Crystal record: Al3BN2As2 (Cm)

This crystal was derived from Ga3BN2As2 (Cm; itself made from GaN by substitution) by replacing Ga by Al.

r2SCAN: meta-GGA DFT, gave the structure
HSE06: hybrid DFT, relaxed for itself
PBEsol: plane-wave DFT, relaxed for itself
PET-MAD-S 1.6: machine-learned potential, relaxed for itself

Computing times, on virtual CPUs of a shared AMD EPYC server
Method | k-points | One run
r2SCAN | 11×7×11 | 2.5 min on 1 CPU
PBEsol | 11×7×11 | 84 s on 1 CPU
HSE06 | 9×6×9 | 69 s on 6 CPUs
PET-MAD-S 1.6 | n/a | under 1 s on 1 CPU
One run is the wall time to compute the 8-atom cell from scratch, at fixed geometry with those k-points, plus any analysis of its bands, orbitals and charges, which differs between methods.

The density of states is a broadened average over interpolated bands, and can be 20% or more from the value at the Fermi level itself.

The crystal is monoclinic (Cm). Its primitive cell in fractional coordinates:
a, b, c = 3.412, 5.893, 6.466 Å; α, β, γ = 116.02°, 105.3°, 90°
B 0.7481 0.1303 0.4961
N 0.7032 0.3426 0.4063
N 0.4238 0.7539 0.8477
Al 0.9745 0.6867 0.949
Al 0.2525 0.5491 0.505
Al 0.5222 0.1254 0.0444
As 0.9367 0.2619 0.8733
As 0.1892 0.9 0.3783

Band gap (eV): r2SCAN gives 0.17, HSE06 gives 0.53, PBEsol gives 0.00
Formation energy (eV/atom): r2SCAN gives −0.646, HSE06 gives −0.590, PBEsol gives −0.548, PET-MAD-S 1.6 gives −0.619
Volume per atom (Å³): r2SCAN gives 13.96, HSE06 gives 13.89, PBEsol gives 13.90, PET-MAD-S 1.6 gives 13.97
Bulk modulus (GPa): PBEsol gives 123, PET-MAD-S 1.6 gives 127
Density of states at E_F (states/eV per atom): PBEsol gives 0.06
Shear modulus (GPa): PBEsol gives 63, PET-MAD-S 1.6 gives 69
Debye temperature from elasticity (K): PBEsol gives 546, PET-MAD-S 1.6 gives 572

At 0 K, r2SCAN finds no imaginary vibration at the zone centre.